Relaxed structures: WSiC2

In WSiC2, every W atom was replaced by Nb or Ta. Each began in the structure of WSiC2, and the atoms and the lattice relaxed within its symmetry.

WSiC2 (P3m1), relaxed in LDA (Quantum ESPRESSO):
{"group": "P3m1", "cell": {"a": 3.069, "c": 5.552}, "sites": [["C", "1a", 0, 0, 0.343], ["C", "1c", "2/3", "1/3", 0.8929], ["Si", "1a", 0, 0, 0.9968], ["W", "1c", "2/3", "1/3", 0.5174]]}

WSiC2 (P3m1), relaxed in TPSS (VASP):
{"group": "P3m1", "cell": {"a": 3.095, "c": 5.631}, "sites": [["C", "1a", 0, 0, 0.3405], ["C", "1c", "2/3", "1/3", 0.8953], ["Si", "1a", 0, 0, 0.9959], ["W", "1c", "2/3", "1/3", 0.5183]]}

WSiC2 (P3m1), relaxed in PBE (SIESTA):
{"group": "P3m1", "cell": {"a": 3.124, "c": 5.637}, "sites": [["C", "1a", 0, 0, 0.3448], ["C", "1c", "2/3", "1/3", 0.8912], ["Si", "1a", 0, 0, 0.9973], ["W", "1c", "2/3", "1/3", 0.5168]]}

NbSiC2 (P3m1), relaxed in PBEsol (VASP):
{"group": "P3m1", "cell": {"a": 3.195, "c": 5.503}, "sites": [["C", "1a", 0, 0, 0.3466], ["C", "1c", "2/3", "1/3", 0.9009], ["Nb", "1c", "2/3", "1/3", 0.5067], ["Si", "1a", 0, 0, 0.9958]]}

TaSiC2 (P3m1), relaxed in PBEsol (VASP):
{"group": "P3m1", "cell": {"a": 3.196, "c": 5.514}, "sites": [["C", "1a", 0, 0, 0.347], ["C", "1c", "2/3", "1/3", 0.8993], ["Si", "1a", 0, 0, 0.9963], ["Ta", "1c", "2/3", "1/3", 0.5074]]}

TaSiC2 (P3m1), relaxed in LDA (Quantum ESPRESSO):
{"group": "P3m1", "cell": {"a": 3.173, "c": 5.473}, "sites": [["C", "1a", 0, 0, 0.3467], ["C", "1c", "2/3", "1/3", 0.8996], ["Si", "1a", 0, 0, 0.9963], ["Ta", "1c", "2/3", "1/3", 0.5074]]}

TaSiC2 (P3m1), relaxed in TPSS (VASP):
{"group": "P3m1", "cell": {"a": 3.204, "c": 5.553}, "sites": [["C", "1a", 0, 0, 0.345], ["C", "1c", "2/3", "1/3", 0.9011], ["Si", "1a", 0, 0, 0.9963], ["Ta", "1c", "2/3", "1/3", 0.5075]]}

TaSiC2 (P3m1), relaxed in PBE (SIESTA):
{"group": "P3m1", "cell": {"a": 3.228, "c": 5.567}, "sites": [["C", "1a", 0, 0, 0.3484], ["C", "1c", "2/3", "1/3", 0.8973], ["Si", "1a", 0, 0, 0.9972], ["Ta", "1c", "2/3", "1/3", 0.5071]]}
